Magnetic moments of CsCaVF6 (Imma)

The starting structure is that of RbMgCoF6 (Imma), with Co replaced by V, Mg replaced by Ca, and Rb replaced by Cs.

Method
VASP relaxed the atoms and the lattice in PBE+U, with PBE PAW potentials (F, Ca_pv, V_pv, Cs_sv), a 520 eV cutoff, Gaussian smearing of 0.05 eV, U = 3.25 eV on V d and 4×4×4 k-points along the computed cell's own vectors. r2SCAN was run once at that geometry, with no U, from the same starting spins. The spins are collinear and spin–orbit coupling is left out, so no moment has an orbital part. An atom's moment is the part within a sphere round it, so the atoms' moments needn't add up to the cell's. In a test, such moments on V to Ni lay typically 0.2 to 0.4 μB from measured ordered moments. In a test, a search of spin orders like the one below ended with antiparallel spins for three in four known antiferromagnets, and with parallel ones for seven in eight ferromagnets.

Computing times, on virtual CPUs of a shared server
Method | k-points | Work | Runs | Total CPU time
PBE+U (VASP) | 4×4×4 | 1 cell of 18 atoms, relaxed | 5 | 8.5 h
r2SCAN (VASP) | 4×4×4 | 1 cell of 18 atoms, fixed geometry | 1 | 2.8 h
A total includes any relaxation, mostly from another method's geometry, and further runs for band edges, spin states, other properties or references, whose cells and meshes can differ.

The PBE+U formation energy is against the pure elements, each relaxed by the same method but with no U on V. It includes the fitted corrections of Wang et al. (2021) that the Materials Project uses: −0.462 eV for each F and −1.700 eV for each V. In a test on known compounds, such values lay typically 0.05 eV per atom from measured enthalpies, and over 0.18 in one case of ten. It doesn't show whether the crystal is stable against other compounds.

Structure
The crystal is orthorhombic (Imma). Its 18-atom cell in fractional coordinates:
a, b, c = 7.796, 7.796, 7.796 Å; α, β, γ = 118.76°, 119.43°, 91.57°
F 0.7878 0.0378 0.75
F 0.4054 0.6554 0.75
F 0.8456 0.7003 0.7961
F 0.4042 0.0494 0.7039
F 0.8456 0.0494 0.1452
F 0.4042 0.7003 0.3548
F 0.2122 0.9622 0.25
F 0.5946 0.3446 0.25
F 0.1544 0.2997 0.2039
F 0.5958 0.9506 0.2961
F 0.1544 0.9506 0.8548
F 0.5958 0.2997 0.6452
Ca 0.5 0 0
Ca 0.5 0.5 0.5
V 0.5 0 0.5
V 0 0 0
Cs 0.8808 0.6308 0.25
Cs 0.1192 0.3692 0.75

Spin moments in μB, in the same order of atoms:
PBE+U: 0.00 0.00 0.00 0.00 0.00 0.00 0.00 0.00 0.00 0.00 0.00 0.00 0.00 0.00 1.89 −1.89 0.00 0.00
r2SCAN: 0.00 0.00 0.00 0.00 0.00 0.00 0.00 0.00 0.00 0.00 0.00 0.00 0.00 0.00 1.85 −1.85 0.00 0.00

Results
Property | Method and value
Net spin moment of the 18-atom cell | PBE+U gives 0.00 μB, r2SCAN gives 0.00 μB
Formation energy | PBE+U gives −3.576 eV/atom
Volume | PBE+U gives 18.86 Å³ per atom

In PBE+U the state given has antiparallel spins that cancel, and a gap at the computed k-points. Its spins started with sizes of 3 μB on V. The crystal was first relaxed from a start with parallel spins, and one other pattern of signs was then tried at that geometry. That lay 5 meV per atom of V below the first state, so it was relaxed in its turn and is the one given. The first had parallel spins, with a net moment of 4.00 μB for this cell. So small a difference leaves the true order open. The relaxation kept the symmetry of the atoms and their starting spins. Any distortions of under 0.02 Å were then averaged out.